Computed properties of KLi2SbSeS3 (Cm)

This crystal was modelled from KLi2SbSe4 (I-42m) by replacing 75% of the Se by S in an ordered pattern.

Method
Our DFT code relaxed the cell in r2SCAN, with our DFT code's soft PAW datasets, plane waves to 500 eV, Gaussian smearing of 0.02 eV. That geometry also served for the hybrid HSE06 (VASP). A copy was also relaxed with PBEsol (our DFT code).

Computing times, on virtual CPUs of a shared AMD EPYC server
Method | k-points | One run
r2SCAN (our DFT code) | 5×5×5 | 80 s on 1 CPU
PBEsol (our DFT code) | 5×5×5 | 37 s on 1 CPU
HSE06 (VASP) | 3×3×3 | not given
One run is the wall time to compute the 8-atom cell from scratch, at fixed geometry with those k-points, plus any analysis of its bands, orbitals and charges, which differs between methods.

Spin-orbit coupling is left out of the properties listed below, though the crystal holds Sb. The formation energy's elemental references include the S8 molecule.

Properties
Property | r2SCAN | HSE06 | PBEsol
Band gap (eV) | 2.26 | 2.94 | 1.69
Formation energy (eV/atom) | −1.023 | n/a | −0.859
Volume per atom (Å³) | 24.89 | n/a | 24.09
Mean static permittivity | 7.6 | n/a | 8.3
Bulk modulus (GPa) | n/a | n/a | 26
Harmonic-mean electron mass (m_e) | 0.672 | n/a | 0.596

In r2SCAN the gap is direct; the valence edge is mainly S p and Se p; the conduction edge is mainly S p and Sb s.

Stability
At 0 K, r2SCAN finds no imaginary vibration at the zone centre.

Structure
The crystal is monoclinic (Cm). Its primitive cell in extended XYZ format, in Å:
8
Lattice="-3.3561 3.4053 4.3012 3.4053 -3.3561 4.3012 3.3996 3.3996 -4.2625" pbc="T T T"
Li 0.094 3.354 2.1
Li 3.354 0.094 2.1
K 3.397 3.397 4.364
S 1.402 1.402 2.96
S 1.404 -1.297 5.696
S -1.297 1.404 5.696
Se 2.01 2.01 -1.327
Sb 0.055 0.055 4.334

K has 6 S at 3.15 to 3.58 and 2 Se at 3.21 to 3.47 Å; Li has 3 S at 2.50 to 2.57 and 1 Se at 2.66 Å; Sb has 3 S at 2.35 and 1 Se at 2.48 Å.